YCoNi3B (C222)

YCoNi3B was built from YNi4B (P6/mmm) by replacing 25% of the Ni by Co in an ordered pattern.

The geometry is from PBEsol (VASP, 520 eV cutoff) under symmetry constraints. Values from the machine-learned potential SevenNet-l3i5 follow a separate relaxation.

Computing times, on virtual CPUs of a shared server
Method | k-points | One run
PBEsol (VASP) | 7×7×5 | 1.7 min on 6 CPUs
TPSS (VASP) | 7×7×5 | 4.1 min on 8 CPUs
SevenNet-l3i5 | n/a | under 1 s on 1 CPU
One run is the wall time to compute the 12-atom cell from scratch, at fixed geometry with those k-points, plus any analysis of its bands, orbitals and charges, which differs between methods.

The density of states is a broadened average over interpolated bands, and can be 20% or more from the value at the Fermi level itself. The orbitals' densities at the program's own Fermi level add up to more than the PBEsol density of states. Two such values in three are over 10% too low, and some by half. The properties listed below are for a state with no moment on Co or Ni.

The crystal is orthorhombic (C222). Its primitive cell in POSCAR format:
YCoNi3B
1.0
2.4526 0 4.2479
2.4525 0 -4.2479
0 6.8499 0
B Ni Co Y
2 6 2 2
Direct
0.6642 0.3321 0.5
0.3358 0.6679 0.5
0.3439 0.6719 0
0.6561 0.3281 0
0.5 0.5 0.2905
0 0.5 0.2873
0.5 0 0.7095
0 0.5 0.7127
0.5 0 0.2924
0.5 0.5 0.7076
0 0 0.5
0 0 0

Formation energy (eV/atom): PBEsol gives −0.465, SevenNet-l3i5 gives −0.444
Volume per atom (Å³): PBEsol gives 11.89, SevenNet-l3i5 gives 12.39
Bulk modulus (GPa): SevenNet-l3i5 gives 159
Density of states within 0.4 eV of E_F (states/eV per atom): PBEsol gives 0.76

It has no band gap in PBEsol, and the states at the Fermi level are mainly Ni d and Co d.

At 0 K, SevenNet-l3i5 finds a vibration that is very soft or unstable.